Relaxed structures: Sn2CGe

One point defect at a time was put into Sn2CGe: C vacancy; Sn interstitial. The perfect cell has 32 atoms. Its lattice was held, and the atoms relaxed.

A neutral C vacancy in Sn2CGe (P-4m2), 32-atom cell, relaxed in PBE:
{"group": "I-42m", "cell": {"a": 11.213, "c": 11.497}, "sites": [["C", "2a", 0, 0, 0], ["C", "4c", 0, 0.5, 0], ["C", "8i", 0.2415, 0.2415, 0.9978], ["Ge", "16j", 0.0054, 0.2443, 0.7424], ["Sn", "8i", 0.1217, 0.1217, 0.1063], ["Sn", "8i", 0.1277, 0.1277, 0.5788], ["Sn", "16j", 0.1229, 0.3729, 0.895]]}

A neutral Sn interstitial in Sn2CGe (P-4m2), 32-atom cell, relaxed in PBE:
{"group": "Fmm2", "cell": {"a": 15.857, "b": 15.857, "c": 11.497}, "sites": [["C", "8d", 0.1109, 0, 0.893], ["C", "8d", 0.1503, 0, 0.3802], ["C", "16e", 0.1266, 0.2459, 0.374], ["Ge", "8c", 0, 0.1232, 0.6229], ["Ge", "8c", 0, 0.1316, 0.129], ["Ge", "16e", 0.2496, 0.1202, 0.6303], ["Sn", "4a", 0, 0, 0.7756], ["Sn", "8b", 0.25, 0.25, 0.2687], ["Sn", "8c", 0, 0.2475, 0.777], ["Sn", "8d", 0.0969, 0, 0.2027], ["Sn", "8d", 0.2234, 0, 0.786], ["Sn", "16e", 0.1248, 0.1324, 0.9797], ["Sn", "16e", 0.1281, 0.1223, 0.477]]}
